Relaxed structures: TaMoSe3Te

The amount of Fe in TaMoSe3Te was varied, by putting it in place of one Mo atom (next to 4 Se and 2 Te) in cells of 48 and 24 atoms. In each cell the atoms and the lattice relaxed.

Fe substituting for Mo (next to 4 Se and 2 Te) in TaMoSe3Te (Pmm2), 12.5% Fe, spin-polarized, relaxed in r2SCAN+rVV10:
{"group": "Amm2", "cell": {"a": 13.367, "b": 13.742, "c": 11.877}, "sites": [["Fe", "2a", 0, 0, 0.7244], ["Mo", "2a", 0, 0, 0.2117], ["Mo", "4d", 0, 0.239, 0.2121], ["Mo", "4e", 0.5, 0.1248, 0.7946], ["Mo", "4e", 0.5, 0.1252, 0.2964], ["Se", "4c", 0.3784, 0, 0.7114], ["Se", "4c", 0.3793, 0, 0.2106], ["Se", "8f", 0.1196, 0.1263, 0.7848], ["Se", "8f", 0.129, 0.1213, 0.2886], ["Se", "8f", 0.3753, 0.1244, 0.4588], ["Se", "8f", 0.3762, 0.1253, 0.9581], ["Se", "8f", 0.3794, 0.2498, 0.2114], ["Ta", "2b", 0.5, 0, 0.0405], ["Ta", "2b", 0.5, 0, 0.5423], ["Ta", "4d", 0, 0.1229, 0.9505], ["Ta", "4d", 0, 0.13, 0.444], ["Ta", "4e", 0.5, 0.249, 0.5396], ["Te", "4c", 0.1291, 0, 0.5502], ["Te", "4c", 0.1417, 0, 0.0411], ["Te", "8f", 0.1392, 0.249, 0.0432]]}

Fe substituting for Mo (next to 4 Se and 2 Te) in TaMoSe3Te (Pmm2), 12.5% Fe, spin-polarized, relaxed in rVV10:
{"group": "Amm2", "cell": {"a": 13.411, "b": 13.89, "c": 12.047}, "sites": [["Fe", "2a", 0, 0, 0.7207], ["Mo", "2a", 0, 0, 0.2106], ["Mo", "4d", 0, 0.2419, 0.2107], ["Mo", "4e", 0.5, 0.1248, 0.7924], ["Mo", "4e", 0.5, 0.125, 0.2933], ["Se", "4c", 0.3759, 0, 0.7116], ["Se", "4c", 0.3762, 0, 0.2116], ["Se", "8f", 0.1213, 0.1243, 0.7838], ["Se", "8f", 0.1284, 0.1222, 0.2897], ["Se", "8f", 0.3748, 0.1248, 0.4582], ["Se", "8f", 0.3754, 0.1251, 0.9576], ["Se", "8f", 0.376, 0.2497, 0.2116], ["Ta", "2b", 0.5, 0, 0.043], ["Ta", "2b", 0.5, 0, 0.5433], ["Ta", "4d", 0, 0.1196, 0.9489], ["Ta", "4d", 0, 0.1303, 0.4501], ["Ta", "4e", 0.5, 0.2497, 0.5431], ["Te", "4c", 0.132, 0, 0.5521], ["Te", "4c", 0.1456, 0, 0.0412], ["Te", "8f", 0.142, 0.2473, 0.0423]]}

Fe substituting for Mo (next to 4 Se and 2 Te) in TaMoSe3Te (Pmm2), 25% Fe, relaxed in r2SCAN+rVV10:
{"group": "Amm2", "cell": {"a": 13.336, "b": 6.854, "c": 11.824}, "sites": [["Fe", "2a", 0, 0, 0.8387], ["Mo", "2a", 0, 0, 0.3343], ["Mo", "4e", 0.5, 0.2495, 0.9198], ["Se", "4c", 0.378, 0, 0.3374], ["Se", "4c", 0.3784, 0, 0.8376], ["Se", "8f", 0.1213, 0.2416, 0.909], ["Se", "8f", 0.3761, 0.2499, 0.5842], ["Ta", "2b", 0.5, 0, 0.168], ["Ta", "2b", 0.5, 0, 0.6673], ["Ta", "4d", 0, 0.2476, 0.0733], ["Te", "4c", 0.1343, 0, 0.6732], ["Te", "4c", 0.14, 0, 0.1682]]}

Fe substituting for Mo (next to 4 Se and 2 Te) in TaMoSe3Te (Pmm2), 25% Fe, relaxed in rVV10:
{"group": "Amm2", "cell": {"a": 13.374, "b": 6.961, "c": 11.994}, "sites": [["Fe", "2a", 0, 0, 0.8388], ["Mo", "2a", 0, 0, 0.3342], ["Mo", "4e", 0.5, 0.2496, 0.919], ["Se", "4c", 0.3756, 0, 0.3374], ["Se", "4c", 0.376, 0, 0.8376], ["Se", "8f", 0.1233, 0.2421, 0.9094], ["Se", "8f", 0.3745, 0.2498, 0.584], ["Ta", "2b", 0.5, 0, 0.1687], ["Ta", "2b", 0.5, 0, 0.6681], ["Ta", "4d", 0, 0.2469, 0.0735], ["Te", "4c", 0.1363, 0, 0.6726], ["Te", "4c", 0.142, 0, 0.1683]]}
